Relaxed structures: La6BiSe5

Films of La6BiSe5 with (010) faces were cut to different thicknesses. Each has the bulk's composition, and bare surfaces. Indices refer to the conventional cell of the ordered crystal (C2/m). The in-plane lattice was held at the bulk's, and all atoms relaxed.

La6BiSe5 (C2/m), relaxed in PBEsol:
{"group": "C2/m", "cell": {"a": 7.485, "b": 12.98, "c": 7.492, "beta": 109.59}, "sites": [["Bi", "2a", 0, 0, 0], ["La", "4i", 0.2396, 0.5, 0.257], ["La", "8j", 0.2403, 0.3271, 0.7396], ["Se", "2d", 0, 0.5, 0.5], ["Se", "4g", 0, 0.3323, 0], ["Se", "4h", 0, 0.1607, 0.5]]}

The (010) surface of La6BiSe5 (C2/m), 6.5 Å film, relaxed in r2SCAN:
12
Lattice="7.6043 0.0018 0 -2.5459 7.1557 0 0 0 17.4883" pbc="T T F"
Se 0 0 6.556
Se 2.529 3.579 6.555
La 4.966 1.648 6.688
La 0.092 5.509 6.688
Se 3.802 0.001 8.744
La 1.364 1.72 8.744
Bi -1.273 3.578 8.744
La 3.695 5.438 8.744
La 4.966 1.648 10.8
La 0.092 5.509 10.8
Se 0 0 10.933
Se 2.529 3.579 10.933

The (010) surface of La6BiSe5 (C2/m), 6.5 Å film, relaxed in PBEsol:
12
Lattice="7.4914 0 0 -2.5099 7.0521 0 0 0 17.4883" pbc="T T F"
Se 0 0 6.577
Se 2.491 3.526 6.577
La 4.893 1.623 6.706
La 0.089 5.429 6.706
Se 3.746 0 8.744
La 1.347 1.692 8.744
Bi -1.255 3.526 8.744
La 3.635 5.36 8.744
La 4.893 1.623 10.782
La 0.089 5.429 10.782
Se 0 0 10.911
Se 2.491 3.526 10.911

The (010) surface of La6BiSe5 (C2/m), 13.0 Å film, relaxed in r2SCAN:
24
Lattice="7.6043 0.0018 0 -2.5459 7.1557 0 0 0 23.9784" pbc="T T F"
Se 0 0 6.493
Se 2.529 3.579 6.494
La 4.942 1.619 6.658
La 0.116 5.539 6.658
La 1.355 1.722 8.616
La 3.703 5.435 8.616
Bi -1.273 3.578 8.665
Se 3.802 0.001 8.801
Se 2.529 3.579 10.818
Se 0 0 10.883
La 5.024 1.716 10.935
La 0.035 5.442 10.935
La 1.308 1.864 13.043
La 3.751 5.293 13.043
Se -1.273 3.578 13.096
Se 3.802 0.001 13.161
Se 2.529 3.579 15.178
Bi 0 0 15.313
La 4.976 1.858 15.362
La 0.083 5.3 15.362
La 1.389 1.961 17.321
La 3.669 5.197 17.321
Se 3.802 0.001 17.485
Se -1.273 3.578 17.486

The (010) surface of La6BiSe5 (C2/m), 13.0 Å film, relaxed in PBEsol:
24
Lattice="7.4914 0 0 -2.5099 7.0521 0 0 0 23.9784" pbc="T T F"
Se 0 0 6.565
Se 2.491 3.526 6.57
La 4.872 1.6 6.732
La 0.11 5.452 6.732
La 1.337 1.692 8.685
Bi -1.255 3.526 8.719
La 3.645 5.36 8.685
Se 3.746 0 8.843
Se 2.491 3.526 10.825
Se 0 0 10.899
La 4.947 1.688 10.969
La 0.035 5.364 10.969
La 1.29 1.838 13.01
La 3.692 5.214 13.01
Se -1.255 3.526 13.079
Se 3.746 0 13.154
Se 2.491 3.526 15.136
Bi 0 0 15.26
La 4.9 1.834 15.293
La 0.082 5.218 15.293
La 1.365 1.926 17.247
La 3.617 5.126 17.247
Se 3.746 0 17.409
Se -1.255 3.526 17.413

The (010) surface of La6BiSe5 (C2/m), 19.5 Å film, relaxed in r2SCAN:
36
Lattice="7.6043 0.0018 0 -2.5459 7.1557 0 0 0 30.4685" pbc="T T F"
Se 0 0 6.449
Se 2.529 3.579 6.451
La 4.943 1.621 6.611
La 0.115 5.536 6.611
La 1.356 1.721 8.577
Bi -1.273 3.578 8.612
La 3.702 5.437 8.577
Se 3.802 0.001 8.748
Se 0 0 10.846
Se 2.529 3.579 10.772
La 5.018 1.717 10.893
La 0.04 5.441 10.893
La 1.316 1.859 12.991
Se -1.273 3.578 13.033
La 3.743 5.298 12.991
Se 3.802 0.001 13.104
Bi 0 0 15.234
La 4.985 1.857 15.234
Se 2.529 3.579 15.234
La 0.074 5.3 15.234
Se 3.802 0.001 17.364
Se -1.273 3.578 17.435
La 1.316 1.859 17.477
La 3.743 5.298 17.477
Se 0 0 19.622
La 5.018 1.717 19.575
La 0.04 5.441 19.575
Se 2.529 3.579 19.697
Se 3.802 0.001 21.72
La 1.356 1.721 21.891
Bi -1.273 3.578 21.856
La 3.702 5.437 21.891
La 4.943 1.621 23.857
La 0.115 5.536 23.857
Se 0 0 24.019
Se 2.529 3.579 24.018

The (010) surface of La6BiSe5 (C2/m), 19.5 Å film, relaxed in PBEsol:
36
Lattice="7.4914 0 0 -2.5099 7.0521 0 0 0 30.4685" pbc="T T F"
Se 0 0 6.566
Se 2.491 3.526 6.575
La 4.872 1.602 6.736
La 0.109 5.45 6.736
La 1.338 1.689 8.692
Bi -1.255 3.526 8.714
La 3.644 5.363 8.692
Se 3.746 0 8.84
Se 2.491 3.526 10.829
Se 0 0 10.91
La 4.942 1.687 10.972
La 0.04 5.365 10.972
La 1.295 1.832 13.006
La 3.687 5.22 13.006
Se 3.746 0 13.148
Se -1.255 3.526 13.065
Bi 0 0 15.234
La 4.911 1.835 15.234
Se 2.491 3.526 15.234
La 0.07 5.217 15.234
Se 3.746 0 17.32
Se -1.255 3.526 17.404
La 1.295 1.832 17.462
La 3.687 5.22 17.462
La 4.942 1.687 19.496
La 0.04 5.365 19.496
Se 0 0 19.558
Se 2.491 3.526 19.64
Se 3.746 0 21.629
La 1.338 1.689 21.777
Bi -1.255 3.526 21.754
La 3.644 5.363 21.777
La 4.872 1.602 23.733
La 0.109 5.45 23.733
Se 0 0 23.902
Se 2.491 3.526 23.894
